Relaxed structures: La2O3

In La2O3, every La atom was replaced by As or Sb. Each began in the structure of La2O3, and the atoms and the lattice relaxed within its symmetry.

La2O3 (P-3m1), relaxed in PW91 (Quantum ESPRESSO):
{"group": "P-3m1", "cell": {"a": 3.941, "c": 6.182}, "sites": [["La", "2d", "1/3", "2/3", 0.2472], ["O", "1a", 0, 0, 0], ["O", "2d", "1/3", "2/3", 0.6453]]}

As2O3 (P-3m1), unstable to distortion according to a learned potential, relaxed in PBE (VASP):
{"group": "P-3m1", "cell": {"a": 3.552, "c": 5.448}, "sites": [["As", "2d", "1/3", "2/3", 0.2476], ["O", "1a", 0, 0, 0], ["O", "2d", "1/3", "2/3", 0.629]]}

As2O3 (P-3m1), unstable to distortion according to a learned potential, relaxed in AM05 (SIESTA):
{"group": "P-3m1", "cell": {"a": 3.547, "c": 5.383}, "sites": [["As", "2d", "1/3", "2/3", 0.2423], ["O", "1a", 0, 0, 0], ["O", "2d", "1/3", "2/3", 0.6316]]}

Sb2O3 (P-3m1), unstable to distortion according to a learned potential, relaxed in PBE (VASP):
{"group": "P-3m1", "cell": {"a": 3.81, "c": 5.74}, "sites": [["O", "1a", 0, 0, 0], ["O", "2d", "1/3", "2/3", 0.6274], ["Sb", "2d", "1/3", "2/3", 0.2436]]}

Sb2O3 (P-3m1), unstable to distortion according to a learned potential, relaxed in PW91 (Quantum ESPRESSO):
{"group": "P-3m1", "cell": {"a": 3.818, "c": 5.766}, "sites": [["O", "1a", 0, 0, 0], ["O", "2d", "1/3", "2/3", 0.6274], ["Sb", "2d", "1/3", "2/3", 0.2438]]}

Sb2O3 (P-3m1), unstable to distortion according to a learned potential, relaxed in r2SCAN (VASP):
{"group": "P-3m1", "cell": {"a": 3.793, "c": 5.627}, "sites": [["O", "1a", 0, 0, 0], ["O", "2d", "1/3", "2/3", 0.6265], ["Sb", "2d", "1/3", "2/3", 0.2433]]}

Sb2O3 (P-3m1), unstable to distortion according to a learned potential, relaxed in AM05 (SIESTA):
{"group": "P-3m1", "cell": {"a": 3.806, "c": 5.69}, "sites": [["O", "1a", 0, 0, 0], ["O", "2d", "1/3", "2/3", 0.6306], ["Sb", "2d", "1/3", "2/3", 0.2385]]}
